Crystal record: AgSn3 (I4/mmm)

AgSn3 was modelled from AgAl3 (I4/mmm; itself made from Al by substitution) by replacing Al by Sn.

Method
We optimised the atoms and lattice with plane-wave PBEsol, keeping the symmetry. For comparison we relaxed it with the machine-learned potential PET-OMat-S.

Computing times, on virtual CPUs of a shared Intel Xeon (Granite Rapids) server
Method | k-points | One run
PBEsol | 13×13×13 | 2.6 min on 1 CPU
r2SCAN | 13×13×13 | 85 s on 1 CPU
PET-OMat-S | n/a | under 1 s on 1 CPU
One run is the wall time to compute the 4-atom cell from scratch, at fixed geometry with those k-points, plus any analysis of its bands, orbitals and charges, which differs between methods.

A machine-learned potential finds that this structure, once disturbed, distorts and gains at least 9 meV per atom. PBEsol: This metal's shear constants change too much with the k-mesh or smearing to give. The plasma energy is the unscreened one, from the bands' slopes on the Fermi surface, which was sampled on a fine grid of its own, and not on the k-mesh. It is not the plasmon's energy, which is shifted by transitions between bands. Among metals that have been measured, Drude fits to optical data mostly come within 10% of such values for simple and noble metals. They are up to about 40% lower for transition metals and their compounds, and lower still for strongly correlated ones. The mean over directions is a root mean square. The product ρλ of resistivity and mean free path follows from the Fermi surface alone, which was sampled on a fine grid of its own, and not on the k-mesh. It assumes one mean free path λ for all electrons, and gives neither ρ nor λ by itself. The smaller it is, the less resistivity a thin film's or wire's surfaces add. As a guide to real films it is rough: among metals that have been measured, fits to resistivity against thickness match it for some, and are larger for most, at times tenfold. The mean over directions is a harmonic one.

Structure
The crystal is tetragonal (I4/mmm). Its primitive cell in JSON:
{"lattice_angstrom": [[-2.3607, 2.3607, 4.2863], [2.3607, -2.3607, 4.2863], [2.3607, 2.3607, -4.2863]], "species": ["Sn", "Sn", "Sn", "Ag"], "fractional": [[0.0, 0.0, 0.0], [0.25, 0.75, 0.5], [0.75, 0.25, 0.5], [0.5, 0.5, 0.0]]}

Properties
Method | Formation energy (eV/atom) | Volume per atom (Å³) | Drude plasma energy (mean over directions), in eV | Resistivity times mean free path, ρλ (mean over directions), in 10⁻¹⁶ Ω m²
PBEsol | 0.061 | 23.89 | 7.91 | 9.43
PET-OMat-S | 0.046 | 25.33 | n/a | n/a

It has no band gap in PBEsol.

Stability
At 0 K, PET-OMat-S finds it unstable, with imaginary vibration in a supercell of 32 atoms (down to 30i cm⁻¹). In PBEsol it is unstable against its elements.